Monoclinic CoPd2Pt from first principles

This crystal was built from CoPd2Ni (P2/m; itself made from Ni by substitution) by replacing Ni by Pt.

We optimised the atoms and lattice with plane-wave PBEsol in VASP, keeping the symmetry. For comparison we relaxed it with the machine-learned potential PET-OMat-S.

Computing times, on virtual CPUs of a shared server
Method | k-points | One run
PBEsol (VASP) | 9×15×9 | 2.5 min on 2 CPUs
r2SCAN (VASP) | 9×15×9 | 22 min on 4 CPUs
PET-OMat-S | n/a | under 1 s on 1 CPU
One run is the wall time to compute the 4-atom cell from scratch, at fixed geometry with those k-points, plus any analysis of its bands, orbitals and charges, which differs between methods.

The plasma energy is the unscreened one, from the bands' slopes on the Fermi surface, which was sampled on a fine grid of its own, and not on the k-mesh. It is not the plasmon's energy, which is shifted by transitions between bands. Among metals that have been measured, Drude fits to optical data mostly come within 10% of such values for simple and noble metals. They are up to about 40% lower for transition metals and their compounds, and lower still for strongly correlated ones. The mean over directions is a root mean square. Spin-orbit coupling can matter with Pt: in tests on metals with 5d elements, it lowered the plasma energy by 5% typically and 17% at most. The product ρλ of resistivity and mean free path follows from the Fermi surface alone, which was sampled on a fine grid of its own, and not on the k-mesh. It assumes one mean free path λ for all electrons, and gives neither ρ nor λ by itself. The smaller it is, the less resistivity a thin film's or wire's surfaces add. As a guide to real films it is rough: among metals that have been measured, fits to resistivity against thickness match it for some, and are larger for most, at times tenfold. Both spins are given the same λ, though in a ferromagnet they differ. The mean over directions is a harmonic one. Spin-orbit coupling can matter with Pt: in tests on W and Pt, it raised ρλ by 10 to 25%. Bulk CoPd2Pt was computed with parallel spins. At its relaxed geometry under PBEsol, the lower of two antiparallel starts ends about 75 meV per magnetic atom higher, and no other order was tried.

The crystal is monoclinic (P2/m). Its primitive cell in JSON:
{"lattice_angstrom": [[4.6475, 0.0, 0.0036], [0.0, 2.7023, 0.0], [-1.5461, 0.0, 4.3994]], "species": ["Co", "Pt", "Pd", "Pd"], "fractional": [[0.0, 0.5, 0.5], [0.5, 0.0, 0.5], [0.0, 0.0, 0.0], [0.5, 0.5, 0.0]]}

At 0 K, PET-OMat-S finds no imaginary vibration in a supercell of 64 atoms.

Method | Spin moment per atom (μB) | Volume per atom (Å³) | Drude plasma energy (mean over directions), in eV | Resistivity times mean free path, ρλ (mean over directions), in 10⁻¹⁶ Ω m²
PBEsol | 0.72 | 13.82 | 6.05 | 6.13
PET-OMat-S | n/a | 14.45 | n/a | n/a

It has no band gap in PBEsol, and the states at the Fermi level are mainly Co d and Pd d.